Relaxed structures: TaNbC

In TaNbC, every Nb atom was replaced by Ti, V or Zr. Each began in the structure of TaNbC, and the atoms and the lattice relaxed within its symmetry.

TaNbC (P31m), relaxed in optB86b-vdW (VASP):
{"group": "P31m", "cell": {"a": 5.422, "c": 4.935}, "sites": [["C", "1a", 0, 0, 0.9957], ["C", "2b", "1/3", "2/3", 0.5038], ["Nb", "3c", 0, 0.6623, 0.2474], ["Ta", "3c", 0, 0.3375, 0.7515]]}

TaNbC (P31m), relaxed in GAM (VASP):
{"group": "P31m", "cell": {"a": 5.373, "c": 4.929}, "sites": [["C", "1a", 0, 0, 0.9991], ["C", "2b", "1/3", "2/3", 0.5012], ["Nb", "3c", 0, 0.6632, 0.2499], ["Ta", "3c", 0, 0.3364, 0.7496]]}

TaNbC (P31m), relaxed in r2SCAN+SOC (our DFT code):
{"group": "P31m", "cell": {"a": 5.415, "c": 4.927}, "sites": [["C", "1a", 0, 0, 0.9969], ["C", "2b", "1/3", "2/3", 0.5029], ["Nb", "3c", 0, 0.6619, 0.2476], ["Ta", "3c", 0, 0.3378, 0.7516]]}

TaNbC (P31m), relaxed in HSE06 (our DFT code):
{"group": "P31m", "cell": {"a": 5.397, "c": 4.909}, "sites": [["C", "1a", 0, 0, 0.9987], ["C", "2b", "1/3", "2/3", 0.5012], ["Nb", "3c", 0, 0.6613, 0.2479], ["Ta", "3c", 0, 0.338, 0.7517]]}

TaNbC (P31m), relaxed in vdW-DF-cx (SIESTA):
{"group": "P31m", "cell": {"a": 5.392, "c": 4.916}, "sites": [["C", "1a", 0, 0, 0.9976], ["C", "2b", "1/3", "2/3", 0.5024], ["Nb", "3c", 0, 0.6624, 0.2478], ["Ta", "3c", 0, 0.3372, 0.7514]]}

TaTiC (P31m), relaxed in PBEsol (our DFT code):
{"group": "P31m", "cell": {"a": 5.291, "c": 4.877}, "sites": [["C", "1a", 0, 0, 0.0111], ["C", "2b", "1/3", "2/3", 0.4919], ["Ta", "3c", 0, 0.3342, 0.7489], ["Ti", "3c", 0, 0.6632, 0.2529]]}

TaTiC (P31m), relaxed in GAM (VASP):
{"group": "P31m", "cell": {"a": 5.287, "c": 4.913}, "sites": [["C", "1a", 0, 0, 0.0123], ["C", "2b", "1/3", "2/3", 0.4905], ["Ta", "3c", 0, 0.3342, 0.7488], ["Ti", "3c", 0, 0.664, 0.2534]]}

TaTiC (P31m), relaxed in r2SCAN+SOC (our DFT code):
{"group": "P31m", "cell": {"a": 5.324, "c": 4.902}, "sites": [["C", "1a", 0, 0, 0.0101], ["C", "2b", "1/3", "2/3", 0.4927], ["Ta", "3c", 0, 0.3341, 0.7486], ["Ti", "3c", 0, 0.6635, 0.2529]]}

TaTiC (P31m), relaxed in HSE06 (our DFT code):
{"group": "P31m", "cell": {"a": 5.309, "c": 4.887}, "sites": [["C", "1a", 0, 0, 0.0111], ["C", "2b", "1/3", "2/3", 0.4911], ["Ta", "3c", 0, 0.3342, 0.7486], ["Ti", "3c", 0, 0.6634, 0.2537]]}

TaVC (P31m), relaxed in PBEsol (our DFT code):
{"group": "P31m", "cell": {"a": 5.185, "c": 4.697}, "sites": [["C", "1a", 0, 0, 0.0303], ["C", "2b", "1/3", "2/3", 0.4767], ["Ta", "3c", 0, 0.3358, 0.7548], ["V", "3c", 0, 0.6592, 0.2506]]}

TaVC (P31m), relaxed in GAM (VASP):
{"group": "P31m", "cell": {"a": 5.182, "c": 4.722}, "sites": [["C", "1a", 0, 0, 0.0318], ["C", "2b", "1/3", "2/3", 0.4749], ["Ta", "3c", 0, 0.3352, 0.7537], ["V", "3c", 0, 0.6608, 0.2524]]}

TaVC (P31m), relaxed in r2SCAN+SOC (our DFT code):
{"group": "P31m", "cell": {"a": 5.214, "c": 4.714}, "sites": [["C", "1a", 0, 0, 0.0308], ["C", "2b", "1/3", "2/3", 0.4767], ["Ta", "3c", 0, 0.3363, 0.7562], ["V", "3c", 0, 0.6573, 0.249]]}

TaVC (P31m), relaxed in HSE06 (our DFT code):
{"group": "P31m", "cell": {"a": 5.199, "c": 4.686}, "sites": [["C", "1a", 0, 0, 0.0327], ["C", "2b", "1/3", "2/3", 0.4741], ["Ta", "3c", 0, 0.337, 0.7577], ["V", "3c", 0, 0.6555, 0.2487]]}

TaZrC (P31m), relaxed in PBEsol (our DFT code):
{"group": "P31m", "cell": {"a": 5.517, "c": 5.096}, "sites": [["C", "1a", 0, 0, 0.9808], ["C", "2b", "1/3", "2/3", 0.519], ["Ta", "3c", 0, 0.3351, 0.7443], ["Zr", "3c", 0, 0.6659, 0.2495]]}

TaZrC (P31m), relaxed in optB86b-vdW (VASP):
{"group": "P31m", "cell": {"a": 5.552, "c": 5.115}, "sites": [["C", "1a", 0, 0, 0.981], ["C", "2b", "1/3", "2/3", 0.5189], ["Ta", "3c", 0, 0.3353, 0.7447], ["Zr", "3c", 0, 0.666, 0.249]]}

TaZrC (P31m), relaxed in GAM (VASP):
{"group": "P31m", "cell": {"a": 5.522, "c": 5.15}, "sites": [["C", "1a", 0, 0, 0.9803], ["C", "2b", "1/3", "2/3", 0.5219], ["Ta", "3c", 0, 0.3352, 0.7433], ["Zr", "3c", 0, 0.666, 0.2487]]}

TaZrC (P31m), relaxed in r2SCAN+SOC (our DFT code):
{"group": "P31m", "cell": {"a": 5.562, "c": 5.127}, "sites": [["C", "1a", 0, 0, 0.9794], ["C", "2b", "1/3", "2/3", 0.5211], ["Ta", "3c", 0, 0.3353, 0.7436], ["Zr", "3c", 0, 0.6665, 0.2492]]}

TaZrC (P31m), relaxed in HSE06 (our DFT code):
{"group": "P31m", "cell": {"a": 5.546, "c": 5.114}, "sites": [["C", "1a", 0, 0, 0.9811], ["C", "2b", "1/3", "2/3", 0.5191], ["Ta", "3c", 0, 0.3353, 0.7434], ["Zr", "3c", 0, 0.6664, 0.2501]]}

TaZrC (P31m), relaxed in vdW-DF-cx (SIESTA):
{"group": "P31m", "cell": {"a": 5.53, "c": 5.106}, "sites": [["C", "1a", 0, 0, 0.9802], ["C", "2b", "1/3", "2/3", 0.5194], ["Ta", "3c", 0, 0.3353, 0.7449], ["Zr", "3c", 0, 0.666, 0.2487]]}

TaZrC (P31m), held on the lattice of TaNbC, relaxed in r2SCAN (our DFT code):
{"group": "P31m", "cell": {"a": 5.417, "c": 4.929}, "sites": [["C", "1a", 0, 0, 0.981], ["C", "2b", "1/3", "2/3", 0.5181], ["Ta", "3c", 0, 0.3359, 0.7475], ["Zr", "3c", 0, 0.6656, 0.2468]]}

TaZrC (P31m), held on the lattice of TaNbC, relaxed in PBEsol (our DFT code):
{"group": "P31m", "cell": {"a": 5.379, "c": 4.909}, "sites": [["C", "1a", 0, 0, 0.9821], ["C", "2b", "1/3", "2/3", 0.5166], ["Ta", "3c", 0, 0.3358, 0.748], ["Zr", "3c", 0, 0.6651, 0.2469]]}

TaZrC (P31m), held on the lattice of TaNbC, relaxed in GAM (VASP):
{"group": "P31m", "cell": {"a": 5.373, "c": 4.929}, "sites": [["C", "1a", 0, 0, 0.9821], ["C", "2b", "1/3", "2/3", 0.5181], ["Ta", "3c", 0, 0.3355, 0.7468], ["Zr", "3c", 0, 0.6654, 0.2471]]}

TaZrC (P31m), held on the lattice of TaNbC, relaxed in r2SCAN+SOC (our DFT code):
{"group": "P31m", "cell": {"a": 5.415, "c": 4.927}, "sites": [["C", "1a", 0, 0, 0.981], ["C", "2b", "1/3", "2/3", 0.5182], ["Ta", "3c", 0, 0.3358, 0.7475], ["Zr", "3c", 0, 0.6656, 0.2467]]}

TaZrC (P31m), held on the lattice of TaNbC, relaxed in HSE06 (our DFT code):
{"group": "P31m", "cell": {"a": 5.397, "c": 4.91}, "sites": [["C", "1a", 0, 0, 0.9826], ["C", "2b", "1/3", "2/3", 0.5164], ["Ta", "3c", 0, 0.3357, 0.7473], ["Zr", "3c", 0, 0.6654, 0.2475]]}
